Crystal record: Bi2MnAlO6 (Amm2)

Bi2MnAlO6 was built from Bi2FeAlO6 (Cm; itself made from BiFeO3 by substitution) by replacing Fe by Mn.

PBEsol: plane-wave DFT (VASP), gave the structure
CHGNet 0.3.0: machine-learned potential, relaxed for itself

Computing times, on virtual CPUs of a shared server
Method | k-points | One run
PBEsol (VASP) | 8×8×5 | 2.3 min on 4 CPUs
r2SCAN (VASP) | 8×8×5 | 6 min on 8 CPUs
CHGNet 0.3.0 | n/a | under 1 s on 1 CPU
One run is the wall time to compute the 10-atom cell from scratch, at fixed geometry with those k-points, plus any analysis of its bands, orbitals and charges, which differs between methods.

A machine-learned potential finds that this structure, once disturbed, distorts and gains at least 31 meV per atom. PBEsol often misses the gap of magnetic compounds like this one. The formation energy's elemental references include antiferromagnetic fcc Mn. Bulk Bi2MnAlO6 was computed with parallel spins. At its relaxed geometry under PBEsol, one antiparallel start ends about 260 meV per magnetic atom higher, and no other order was tried.

Method | Formation energy (eV/atom) | Spin moment per atom (μB) | Volume per atom (Å³)
PBEsol | −1.821 | 0.40 | 11.71
CHGNet 0.3.0 | n/a | n/a | 12.48

It has no band gap in PBEsol, and the states at the Fermi level are mainly Mn d.

At 0 K, CHGNet 0.3.0 finds it unstable, with imaginary vibration at the zone centre (down to 46i cm⁻¹).

The crystal is orthorhombic (Amm2). Its primitive cell in JSON:
{"lattice_angstrom": [[2.8335, -2.7334, 0.0587], [2.8335, 2.7334, 0.0587], [-0.1565, 0.0, 7.5575]], "species": ["O", "O", "O", "O", "O", "O", "Al", "Mn", "Bi", "Bi"], "fractional": [[0.1004, 0.5727, 0.4727], [0.5727, 0.1004, 0.4727], [0.0869, 0.0869, 0.2305], [0.0906, 0.5613, 0.9727], [0.5613, 0.0906, 0.9727], [0.0869, 0.0869, 0.715], [0.0456, 0.0456, 0.4727], [0.0489, 0.0489, 0.9727], [0.4762, 0.4762, 0.2253], [0.4762, 0.4762, 0.7201]]}